Computed properties of Mo3WO12 (P4)

This crystal was derived from WO3 (P4/ncc) by replacing 75% of the W by Mo in an ordered pattern.

How was it computed?
Our DFT code relaxed the cell in HSE06, with our DFT code's soft PAW datasets, plane waves to 420 eV, Gaussian smearing of 0.02 eV, and energies, forces and stresses corrected to twice the k-points along each axis by r2SCAN's change. A copy was also relaxed with r2SCAN (our DFT code) and the machine-learned potential MACE-MPA-0.

Computing times, on virtual CPUs of a shared AMD EPYC server
Method | k-points | One run
HSE06 (our DFT code) | 3×3×2 | 89 s on 1 CPU
r2SCAN (our DFT code) | 5×5×4 | 76 s on 1 CPU
r2SCAN+rVV10 (our DFT code) | 5×5×4 | 44 s on 1 CPU
HLE17 (VASP) | 5×5×4 | not given
B3PW91 (VASP) | 3×3×2 | not given
MACE-MPA-0 | n/a | under 1 s on 1 CPU
One run is the wall time to compute the 16-atom cell from scratch, at fixed geometry with those k-points, plus any analysis of its bands, orbitals and charges, which differs between methods. Semilocal runs correct the energies, forces and stresses of HSE06 (our DFT code) for a coarse k-mesh, and a single run's time leaves them out.

A machine-learned potential finds that this structure, once disturbed, distorts and gains at least 13 meV per atom. Spin-orbit coupling is left out of the properties listed below, though the crystal holds W. The HSE06 k-mesh is coarse, which can put its gap about 0.05 eV off.

Where are the atoms?
Tetragonal, P4 (No. 75), with a = 5.167 Å, c = 8.306 Å
O 1b (1/2, 1/2, 0.496), 1a (0, 0, 0.504), 1a (0, 0, 0.004), 1b (1/2, 1/2, 0.998), 4d (0.213, 0.286, 0.251), 4d (0.288, 0.211, 0.749)
Mo 1b (1/2, 1/2, 0.293), 1a (0, 0, 0.706), 1a (0, 0, 0.206)
W 1b (1/2, 1/2, 0.793)

What does the calculation predict?
Property | HSE06 | r2SCAN | MACE-MPA-0
Band gap (eV) | 1.28 | 0.90 | n/a
Formation energy (eV/atom) | −1.915 | −2.112 | n/a
Volume per atom (Å³) | 13.86 | 13.59 | 14.49
Harmonic-mean electron mass (m_e) | n/a | 0.253 | n/a

In HSE06 the gap is direct. HLE17 in the program VASP disagrees on the band gap, giving 0.32 eV. The hybrid B3PW91 in the program VASP disagrees on the band gap, giving 1.66 eV.

What is known of its stability?
At 0 K, HSE06 finds it unstable, with imaginary vibration at the zone centre (down to 276i cm⁻¹).